Relaxed structures: NaNbCl6

In a sheet of NaNbCl6, every Na atom was replaced by Li, Rb or Ag. Each began in the structure of NaNbCl6, and the atoms and the in-plane lattice relaxed within its symmetry.

A sheet of NaNbCl6, relaxed in PBEsol:
16
Lattice="6.8556 0 0 0 6.4887 0 0 0 22.3025" pbc="T T F"
Cl 5.12 4.072 6.511
Cl 4.128 0.319 8.25
Cl 0.533 5.946 8.161
Nb 5.385 4.913 8.609
Cl 6.627 2.962 9.324
Cl 3.414 3.729 9.353
Cl 5.608 5.618 10.961
Na 4.753 1.792 11.057
Na 1.326 4.509 11.246
Cl 2.181 0.683 11.342
Cl 6.842 2.572 12.949
Cl 3.199 3.34 12.979
Nb 1.958 1.388 13.694
Cl 3.96 0.356 14.141
Cl 0.7 5.983 14.053
Cl 1.692 2.23 15.791

A sheet of LiNbCl6, relaxed in PBEsol:
16
Lattice="5.8776 0 0 0 6.1678 0 0 0 21.9059" pbc="T T F"
Cl 3.162 3.584 6.609
Cl 0.054 5.491 6.609
Nb 4.547 4.537 8.141
Cl 3.178 0.248 8.394
Cl 0.037 2.659 8.394
Cl 3.216 3.504 9.959
Cl 5.877 5.57 9.959
Li 4.547 1.453 10.314
Li 1.608 4.537 11.592
Cl 2.938 0.42 11.947
Cl 0.277 2.486 11.947
Cl 2.976 3.332 13.512
Cl 0.24 5.743 13.512
Nb 1.608 1.453 13.765
Cl 2.992 0.5 15.297
Cl 0.223 2.407 15.297

A sheet of RbNbCl6, relaxed in PBEsol:
16
Lattice="7.0501 0 0 0 7.0501 0 0 0 22.9852" pbc="T T F"
Cl 5.454 5.186 6.619
Nb 5.454 5.186 8.893
Cl 0.064 3.525 9.045
Cl 3.793 3.525 9.045
Cl 0.064 6.847 9.045
Cl 3.793 6.847 9.045
Cl 5.454 5.186 11.362
Rb 5.454 1.661 11.493
Rb 1.928 5.186 11.493
Cl 1.928 1.661 11.623
Cl 0.268 0 13.94
Cl 3.589 0 13.94
Cl 0.268 3.322 13.94
Cl 3.589 3.322 13.94
Nb 1.928 1.661 14.093
Cl 1.928 1.661 16.366

A sheet of AgNbCl6, relaxed in PBEsol:
16
Lattice="6.7791 0 0 0 6.2324 0 0 0 22.4598" pbc="T T F"
Cl 4.802 3.631 6.622
Cl 6.548 0.198 7.392
Cl 3.323 6.101 8.414
Nb 5.271 4.898 8.462
Cl 0.303 3.421 8.976
Cl 3.899 3.213 9.806
Cl 5.799 5.827 10.645
Ag 1.838 4.18 10.958
Ag 5.228 1.873 11.501
Cl 2.409 0.226 11.815
Cl 0.509 2.84 12.654
Cl 3.693 2.631 13.484
Nb 1.882 1.155 13.998
Cl 6.713 6.184 14.045
Cl 3.158 5.855 15.068
Cl 1.412 2.422 15.838

A sheet of AgNbCl6, held on the lattice of NaNbCl6, relaxed in PBEsol:
16
Lattice="6.8597 0 0 0 6.4923 0 0 0 22.3025" pbc="T T F"
Cl 4.986 3.953 6.582
Cl 6.624 0.291 7.516
Cl 3.338 6.297 8.326
Nb 5.335 5.189 8.472
Cl 0.285 3.725 9.026
Cl 3.962 3.412 9.735
Cl 5.689 6.096 10.687
Ag 1.942 4.302 10.997
Ag 5.372 2.004 11.306
Cl 2.259 0.209 11.616
Cl 0.532 2.894 12.567
Cl 3.715 2.58 13.277
Nb 1.905 1.117 13.831
Cl 6.768 0.009 13.976
Cl 3.194 6.014 14.787
Cl 1.556 2.352 15.721
